Relaxed structures: Nb5Sn

In Nb5Sn, one Sn atom in 4 was replaced by Al or Sb. All runs used one cell of 24 atoms, in which the atoms and the lattice relaxed.

Nb5Sn (C2/m), relaxed in r2SCAN (our DFT code):
{"group": "C2/m", "cell": {"a": 4.626, "b": 13.804, "c": 3.48, "beta": 90.06}, "sites": [["Nb", "2a", 0, 0, 0], ["Nb", "4g", 0, 0.3248, 0], ["Nb", "4h", 0, 0.1615, 0.5], ["Sn", "2d", 0, 0.5, 0.5]]}

Nb5Sn (C2/m), relaxed in PBEsol (our DFT code):
{"group": "C2/m", "cell": {"a": 4.588, "b": 13.71, "c": 3.438, "beta": 90.07}, "sites": [["Nb", "2a", 0, 0, 0], ["Nb", "4g", 0, 0.3245, 0], ["Nb", "4h", 0, 0.1619, 0.5], ["Sn", "2d", 0, 0.5, 0.5]]}

Nb5Sn (C2/m), relaxed in vdW-DF2 (VASP):
{"group": "C2/m", "cell": {"a": 4.732, "b": 14.14, "c": 3.552, "beta": 90.06}, "sites": [["Nb", "2a", 0, 0, 0], ["Nb", "4g", 0, 0.3241, 0], ["Nb", "4h", 0, 0.1623, 0.5], ["Sn", "2d", 0, 0.5, 0.5]]}

Nb5Sn (C2/m), relaxed in HSE06 (our DFT code):
{"group": "C2/m", "cell": {"a": 4.617, "b": 13.736, "c": 3.467, "beta": 90.04}, "sites": [["Nb", "2a", 0, 0, 0], ["Nb", "4g", 0, 0.3246, 0], ["Nb", "4h", 0, 0.1614, 0.5], ["Sn", "2d", 0, 0.5, 0.5]]}

Al substituting for Sn in Nb5Sn (C2/m), 1 in 4, relaxed in r2SCAN (our DFT code):
{"group": "C2/m", "cell": {"a": 8.323, "b": 13.788, "c": 8.317, "beta": 112.99}, "sites": [["Al", "2a", 0, 0, 0], ["Nb", "4g", 0, 0.3386, 0], ["Nb", "4h", 0, 0.1609, 0.5], ["Nb", "4i", 0.1214, 0, 0.3679], ["Nb", "4i", 0.1329, 0.5, 0.8781], ["Nb", "8j", 0.1232, 0.1721, 0.8769], ["Nb", "8j", 0.1247, 0.324, 0.3747], ["Nb", "8j", 0.2492, 0.1611, 0.2487], ["Sn", "2d", 0, 0.5, 0.5], ["Sn", "4i", 0.247, 0.5, 0.2514]]}

Al substituting for Sn in Nb5Sn (C2/m), 1 in 4, relaxed in PBEsol (our DFT code):
{"group": "C2/m", "cell": {"a": 8.235, "b": 13.689, "c": 8.228, "beta": 112.76}, "sites": [["Al", "2a", 0, 0, 0], ["Nb", "4g", 0, 0.3383, 0], ["Nb", "4h", 0, 0.1611, 0.5], ["Nb", "4i", 0.1219, 0, 0.3683], ["Nb", "4i", 0.1324, 0.5, 0.8777], ["Nb", "8j", 0.1233, 0.1726, 0.8769], ["Nb", "8j", 0.1248, 0.3238, 0.3748], ["Nb", "8j", 0.2493, 0.1615, 0.2486], ["Sn", "2d", 0, 0.5, 0.5], ["Sn", "4i", 0.2474, 0.5, 0.2512]]}

Al substituting for Sn in Nb5Sn (C2/m), 1 in 4, relaxed in vdW-DF2 (VASP):
{"group": "C2/m", "cell": {"a": 8.5, "b": 14.112, "c": 8.494, "beta": 113.01}, "sites": [["Al", "2a", 0, 0, 0], ["Nb", "4g", 0, 0.3378, 0], ["Nb", "4h", 0, 0.1615, 0.5], ["Nb", "4i", 0.1203, 0, 0.3658], ["Nb", "4i", 0.1352, 0.5, 0.8791], ["Nb", "8j", 0.123, 0.1718, 0.8773], ["Nb", "8j", 0.1245, 0.3232, 0.3746], ["Nb", "8j", 0.2487, 0.1617, 0.2481], ["Sn", "2d", 0, 0.5, 0.5], ["Sn", "4i", 0.2459, 0.5, 0.2522]]}

Al substituting for Sn in Nb5Sn (C2/m), 1 in 4, relaxed in HSE06 (our DFT code):
{"group": "C2/m", "cell": {"a": 8.297, "b": 13.72, "c": 8.288, "beta": 112.85}, "sites": [["Al", "2a", 0, 0, 0], ["Nb", "4g", 0, 0.3386, 0], ["Nb", "4h", 0, 0.1608, 0.5], ["Nb", "4i", 0.1205, 0, 0.3674], ["Nb", "4i", 0.1336, 0.5, 0.8787], ["Nb", "8j", 0.1231, 0.1722, 0.8766], ["Nb", "8j", 0.1249, 0.3232, 0.3747], ["Nb", "8j", 0.2493, 0.1609, 0.2488], ["Sn", "2d", 0, 0.5, 0.5], ["Sn", "4i", 0.2461, 0.5, 0.2518]]}

Sb substituting for Sn in Nb5Sn (C2/m), 1 in 4, relaxed in r2SCAN (our DFT code):
{"group": "C2/m", "cell": {"a": 8.37, "b": 13.811, "c": 8.366, "beta": 113.22}, "sites": [["Nb", "4g", 0, 0.3388, 0], ["Nb", "4h", 0, 0.1613, 0.5], ["Nb", "4i", 0.1227, 0, 0.3722], ["Nb", "4i", 0.128, 0.5, 0.8771], ["Nb", "8j", 0.1247, 0.3248, 0.3752], ["Nb", "8j", 0.125, 0.1737, 0.8751], ["Nb", "8j", 0.25, 0.1618, 0.2501], ["Sb", "2a", 0, 0, 0], ["Sn", "2d", 0, 0.5, 0.5], ["Sn", "4i", 0.2472, 0.5, 0.2525]]}

Sb substituting for Sn in Nb5Sn (C2/m), 1 in 4, relaxed in PBEsol (our DFT code):
{"group": "C2/m", "cell": {"a": 8.275, "b": 13.719, "c": 8.269, "beta": 112.92}, "sites": [["Nb", "4g", 0, 0.3384, 0], ["Nb", "4h", 0, 0.1616, 0.5], ["Nb", "4i", 0.1227, 0, 0.3719], ["Nb", "4i", 0.1282, 0.5, 0.8772], ["Nb", "8j", 0.1246, 0.3244, 0.3752], ["Nb", "8j", 0.125, 0.1741, 0.8752], ["Nb", "8j", 0.2499, 0.3377, 0.7498], ["Sb", "2a", 0, 0, 0], ["Sn", "2d", 0, 0.5, 0.5], ["Sn", "4i", 0.2472, 0.5, 0.2526]]}

Sb substituting for Sn in Nb5Sn (C2/m), 1 in 4, relaxed in vdW-DF2 (VASP):
{"group": "C2/m", "cell": {"a": 8.551, "b": 14.145, "c": 8.546, "beta": 113.05}, "sites": [["Nb", "4g", 0, 0.338, 0], ["Nb", "4h", 0, 0.162, 0.5], ["Nb", "4i", 0.1231, 0, 0.3724], ["Nb", "4i", 0.1275, 0.5, 0.8769], ["Nb", "8j", 0.1247, 0.3242, 0.3752], ["Nb", "8j", 0.125, 0.1748, 0.8751], ["Nb", "8j", 0.2497, 0.3372, 0.7497], ["Sb", "2a", 0, 0, 0], ["Sn", "2d", 0, 0.5, 0.5], ["Sn", "4i", 0.2475, 0.5, 0.2524]]}

Sb substituting for Sn in Nb5Sn (C2/m), 1 in 4, relaxed in HSE06 (our DFT code):
{"group": "C2/m", "cell": {"a": 8.341, "b": 13.754, "c": 8.336, "beta": 113.23}, "sites": [["Nb", "4g", 0, 0.339, 0], ["Nb", "4h", 0, 0.1611, 0.5], ["Nb", "4i", 0.1225, 0, 0.372], ["Nb", "4i", 0.1282, 0.5, 0.8771], ["Nb", "8j", 0.1247, 0.3247, 0.375], ["Nb", "8j", 0.1251, 0.1735, 0.8752], ["Nb", "8j", 0.2496, 0.1615, 0.2498], ["Sb", "2a", 0, 0, 0], ["Sn", "2d", 0, 0.5, 0.5], ["Sn", "4i", 0.247, 0.5, 0.2525]]}
